Relaxed structures: CaHfO3

One point defect at a time was put into CaHfO3: Hf vacancy; Ca-on-Hf antisite; O interstitial. The perfect cell has 40 atoms. Its lattice was held, and the atoms relaxed.

A neutral Hf vacancy in CaHfO3 (Pnma), 40-atom cell, spin-polarized, relaxed in r2SCAN:
{"group": "P-1", "cell": {"a": 7.984, "b": 7.984, "c": 9.713, "alpha": 113.47, "beta": 113.47, "gamma": 91.78}, "sites": [["Ca", "2i", 0.0916, 0.6686, 0.7732], ["Ca", "2i", 0.1108, 0.1631, 0.7556], ["Ca", "2i", 0.3729, 0.3208, 0.2345], ["Ca", "2i", 0.398, 0.8566, 0.2436], ["Hf", "1c", 0, 0.5, 0], ["Hf", "1d", 0.5, 0, 0], ["Hf", "1e", 0.5, 0.5, 0], ["Hf", "2i", 0.2535, 0.7516, 0.5051], ["Hf", "2i", 0.2686, 0.2643, 0.5169], ["O", "2i", 0.0296, 0.3141, 0.5506], ["O", "2i", 0.0427, 0.1019, 0.2787], ["O", "2i", 0.0704, 0.2842, 0.0483], ["O", "2i", 0.1588, 0.6953, 0.2536], ["O", "2i", 0.2227, 0.519, 0.9415], ["O", "2i", 0.2506, 0.034, 0.5687], ["O", "2i", 0.2666, 0.4714, 0.4394], ["O", "2i", 0.2837, 0.9737, 0.05], ["O", "2i", 0.343, 0.7982, 0.7512], ["O", "2i", 0.4236, 0.2216, 0.9429], ["O", "2i", 0.4629, 0.4182, 0.7567], ["O", "2i", 0.4631, 0.1732, 0.4329]]}

A neutral Hf vacancy in CaHfO3 (Pnma), 40-atom cell, spin-polarized, relaxed in PBEsol:
{"group": "P-1", "cell": {"a": 7.955, "b": 7.955, "c": 9.676, "alpha": 113.43, "beta": 113.43, "gamma": 91.88}, "sites": [["Ca", "2i", 0.0909, 0.6812, 0.782], ["Ca", "2i", 0.1096, 0.1615, 0.7568], ["Ca", "2i", 0.3694, 0.3168, 0.2314], ["Ca", "2i", 0.3969, 0.8576, 0.2428], ["Hf", "1c", 0, 0.5, 0], ["Hf", "1d", 0.5, 0, 0], ["Hf", "1e", 0.5, 0.5, 0], ["Hf", "2i", 0.2543, 0.7504, 0.5055], ["Hf", "2i", 0.2687, 0.2639, 0.5163], ["O", "2i", 0.031, 0.3133, 0.5549], ["O", "2i", 0.0462, 0.102, 0.284], ["O", "2i", 0.071, 0.2821, 0.0467], ["O", "2i", 0.1595, 0.6957, 0.2538], ["O", "2i", 0.2222, 0.5203, 0.9406], ["O", "2i", 0.2546, 0.0346, 0.5721], ["O", "2i", 0.2652, 0.4702, 0.4371], ["O", "2i", 0.2824, 0.9725, 0.0495], ["O", "2i", 0.3426, 0.7961, 0.7514], ["O", "2i", 0.4223, 0.2208, 0.9416], ["O", "2i", 0.4632, 0.173, 0.4318], ["O", "2i", 0.4663, 0.4191, 0.7576]]}

A neutral Ca-on-Hf antisite in CaHfO3 (Pnma), 40-atom cell, spin-polarized, relaxed in r2SCAN:
{"group": "P-1", "cell": {"a": 7.984, "b": 7.984, "c": 9.713, "alpha": 113.47, "beta": 113.47, "gamma": 91.78}, "sites": [["Ca", "1a", 0, 0, 0], ["Ca", "2i", 0.0915, 0.6489, 0.7568], ["Ca", "2i", 0.1099, 0.1582, 0.752], ["Ca", "2i", 0.3968, 0.3403, 0.2516], ["Ca", "2i", 0.4092, 0.8569, 0.253], ["Hf", "1c", 0, 0.5, 0], ["Hf", "1d", 0.5, 0, 0], ["Hf", "1e", 0.5, 0.5, 0], ["Hf", "2i", 0.2498, 0.7513, 0.5006], ["Hf", "2i", 0.2535, 0.2543, 0.5049], ["O", "2i", 0.0328, 0.3288, 0.5638], ["O", "2i", 0.0464, 0.1004, 0.2675], ["O", "2i", 0.0891, 0.3008, 0.0719], ["O", "2i", 0.1554, 0.7042, 0.2505], ["O", "2i", 0.2244, 0.5233, 0.9449], ["O", "2i", 0.2354, 0.0297, 0.5617], ["O", "2i", 0.2761, 0.4771, 0.4495], ["O", "2i", 0.2935, 0.9766, 0.0649], ["O", "2i", 0.3365, 0.8031, 0.7483], ["O", "2i", 0.4201, 0.2235, 0.9482], ["O", "2i", 0.4502, 0.4097, 0.7528], ["O", "2i", 0.472, 0.1743, 0.4469]]}

A neutral Ca-on-Hf antisite in CaHfO3 (Pnma), 40-atom cell, spin-polarized, relaxed in PBEsol:
{"group": "P-1", "cell": {"a": 7.955, "b": 7.955, "c": 9.676, "alpha": 113.43, "beta": 113.43, "gamma": 91.88}, "sites": [["Ca", "1a", 0, 0, 0], ["Ca", "2i", 0.0917, 0.65, 0.7578], ["Ca", "2i", 0.1093, 0.1582, 0.7518], ["Ca", "2i", 0.3973, 0.3406, 0.2525], ["Ca", "2i", 0.4107, 0.8579, 0.2545], ["Hf", "1c", 0, 0.5, 0], ["Hf", "1d", 0.5, 0, 0], ["Hf", "1e", 0.5, 0.5, 0], ["Hf", "2i", 0.2486, 0.7503, 0.4996], ["Hf", "2i", 0.2504, 0.2526, 0.5029], ["O", "2i", 0.0344, 0.3316, 0.5679], ["O", "2i", 0.045, 0.0996, 0.2669], ["O", "2i", 0.0901, 0.3015, 0.074], ["O", "2i", 0.1559, 0.706, 0.2499], ["O", "2i", 0.2241, 0.5232, 0.9443], ["O", "2i", 0.2349, 0.0296, 0.5626], ["O", "2i", 0.2759, 0.4763, 0.4484], ["O", "2i", 0.2933, 0.975, 0.0652], ["O", "2i", 0.3371, 0.8017, 0.7481], ["O", "2i", 0.4186, 0.223, 0.9474], ["O", "2i", 0.4511, 0.4097, 0.7526], ["O", "2i", 0.4724, 0.1741, 0.4475]]}

A neutral O interstitial in CaHfO3 (Pnma), 40-atom cell, relaxed in r2SCAN:
41
Lattice="-5.7328 0 -5.5573 5.7328 0 -5.5573 0 -7.9656 -5.5573" pbc="T T T"
O -1.199 -7.411 -15.001
Ca 0.261 -5.928 -13.932
O -0.301 -6.023 -11.689
Hf 5.677 -7.961 -11.1
Hf -0.056 -4.026 -11.1
Ca -2.629 -5.985 -11.041
Ca 3.103 -6.002 -11.041
O 0.212 -2.01 -10.567
O 1.68 -7.563 -10.02
O -4.065 -7.534 -9.992
O 1.667 -4.453 -9.992
O -4.053 -4.423 -10.02
O -1.187 -7.588 -9.447
O -1.199 -4.576 -9.444
O 4.546 -4.398 -9.447
O -2.241 -2.01 -9.293
O 3.018 -2.01 -8.903
O -3.457 -2.01 -8.455
Ca 0.261 -6.059 -8.375
Hf 2.848 -4.008 -8.351
Hf 2.848 -0.013 -8.351
Hf 2.862 -7.925 -8.345
Hf -2.871 -4.062 -8.345
Ca -0.163 -2.01 -8.243
O -3.104 -5.994 -7.758
O 2.629 -5.993 -7.758
O -4.68 -3.768 -7.221
O 1.149 -3.569 -7.216
O 1.149 -0.452 -7.216
O 3.973 -3.574 -6.658
O -1.731 -3.525 -6.715
O -1.731 -0.496 -6.715
O 3.973 -0.447 -6.658
O -0.301 -5.963 -6.131
Ca 2.476 -2.01 -5.786
Ca -3.178 -2.01 -5.658
Hf -0.042 -4.005 -5.561
Hf -0.042 -0.016 -5.561
O 0.15 -2.01 -5.015
Ca -0.262 -2.01 -2.711
O 1.052 -0.253 -1.664

A neutral O interstitial in CaHfO3 (Pnma), 40-atom cell, relaxed in PBEsol:
41
Lattice="-5.7166 0 -5.5325 5.7166 0 -5.5325 0 -7.9384 -5.5325" pbc="T T T"
O -1.194 -7.372 -14.934
Ca 0.264 -5.904 -13.871
O -0.308 -6.002 -11.648
Hf 5.659 -7.934 -11.049
Ca -2.618 -5.964 -10.988
Ca 3.099 -5.981 -10.988
Hf -0.057 -4.012 -11.049
O 0.214 -2.004 -10.507
O -4.052 -7.499 -9.951
O 1.679 -7.529 -9.979
O -4.037 -4.416 -9.979
O 1.665 -4.447 -9.951
O -1.18 -7.553 -9.402
O -1.194 -4.574 -9.401
O 4.536 -4.392 -9.402
O -2.234 -2.004 -9.257
O 3.017 -2.004 -8.877
O -3.447 -2.004 -8.417
Hf 2.856 -7.898 -8.308
Ca 0.264 -6.042 -8.339
Hf -2.861 -4.048 -8.308
Hf 2.84 -3.994 -8.314
Hf 2.84 -0.013 -8.314
Ca -0.169 -2.004 -8.199
O -3.103 -5.973 -7.712
O 2.613 -5.972 -7.712
O -4.671 -3.747 -7.194
O 1.145 -3.547 -7.185
O 1.145 -0.46 -7.185
O -1.725 -3.501 -6.683
O -1.725 -0.506 -6.683
O 3.96 -3.552 -6.627
O 3.96 -0.455 -6.627
O -0.308 -5.944 -6.116
Ca 2.466 -2.004 -5.764
Ca -3.172 -2.004 -5.637
Hf -0.04 -3.992 -5.536
Hf -0.04 -0.015 -5.536
O 0.156 -2.004 -4.982
Ca -0.269 -2.004 -2.697
O 1.046 -0.26 -1.662
